Relaxed structures: In3GaTe2Se2

One point defect at a time was put into In3GaTe2Se2: In vacancy (site 1 of 3); Se-on-Te antisite (next to 3 In). The perfect cell has 32 atoms. Its lattice was held, and the atoms relaxed.

In3GaTe2Se2 (P3m1), relaxed in PBE+D3(BJ) (VASP):
{"group": "P3m1", "cell": {"a": 4.115, "c": 16.941}, "sites": [["Ga", "1a", 0, 0, 0.8315], ["In", "1a", 0, 0, 0.6776], ["In", "1c", "2/3", "1/3", 0.1666], ["In", "1c", "2/3", "1/3", 0.3314], ["Se", "1a", 0, 0, 0.0932], ["Se", "1a", 0, 0, 0.4047], ["Te", "1c", "2/3", "1/3", 0.5888], ["Te", "1c", "2/3", "1/3", 0.9063]]}

A neutral In vacancy (site 1 of 3) in In3GaTe2Se2 (P3m1), 32-atom cell, spin-polarized, relaxed in PBE+D3(BJ) (VASP):
{"group": "P3m1", "cell": {"a": 8.231, "c": 16.941}, "sites": [["Ga", "1a", 0, 0, 0.8297], ["Ga", "3d", 0.0028, 0.5014, 0.8299], ["In", "1a", 0, 0, 0.6742], ["In", "1b", "1/3", "2/3", 0.2465], ["In", "3d", 0.0035, 0.5018, 0.6744], ["In", "3d", 0.3301, 0.1651, 0.3291], ["In", "3d", 0.3304, 0.1652, 0.1632], ["Se", "1a", 0, 0, 0.0872], ["Se", "1a", 0, 0, 0.4052], ["Se", "3d", 0.0402, 0.5201, 0.3739], ["Se", "3d", 0.0403, 0.5202, 0.1184], ["Te", "1b", "1/3", "2/3", 0.582], ["Te", "1b", "1/3", "2/3", 0.9074], ["Te", "3d", 0.3343, 0.1671, 0.9045], ["Te", "3d", 0.3347, 0.1674, 0.5853]]}

A neutral Se-on-Te antisite (next to 3 In) in In3GaTe2Se2 (P3m1), 32-atom cell, relaxed in PBE+D3(BJ) (VASP):
{"group": "P3m1", "cell": {"a": 8.231, "c": 16.941}, "sites": [["Ga", "1c", "2/3", "1/3", 0.8312], ["Ga", "3d", 0.1657, 0.3313, 0.8301], ["In", "1a", 0, 0, 0.167], ["In", "1a", 0, 0, 0.332], ["In", "1c", "2/3", "1/3", 0.6775], ["In", "3d", 0.0003, 0.5001, 0.1668], ["In", "3d", 0.0006, 0.5003, 0.3318], ["In", "3d", 0.1634, 0.3268, 0.6757], ["Se", "1a", 0, 0, 0.6], ["Se", "1c", "2/3", "1/3", 0.0933], ["Se", "1c", "2/3", "1/3", 0.4044], ["Se", "3d", 0.1665, 0.3329, 0.4053], ["Se", "3d", 0.1666, 0.3332, 0.0933], ["Te", "1a", 0, 0, 0.9064], ["Te", "3d", 0.001, 0.5005, 0.9048], ["Te", "3d", 0.5004, 0.0007, 0.5882]]}
